Relaxed structures: Pd2GeSi

In Pd2GeSi, every Si atom was replaced by Al or In. Each began in the structure of Pd2GeSi, and the atoms and the lattice relaxed within its symmetry.

Pd2GeAl (C222), held on the lattice of Pd2GeSi, relaxed in PBEsol (VASP):
{"group": "C222", "cell": {"a": 3.065, "b": 8.223, "c": 4.798}, "sites": [["Al", "2b", 0, 0.5, 0], ["Ge", "2d", 0, 0, 0.5], ["Pd", "4k", 0.25, 0.25, 0.7505]]}
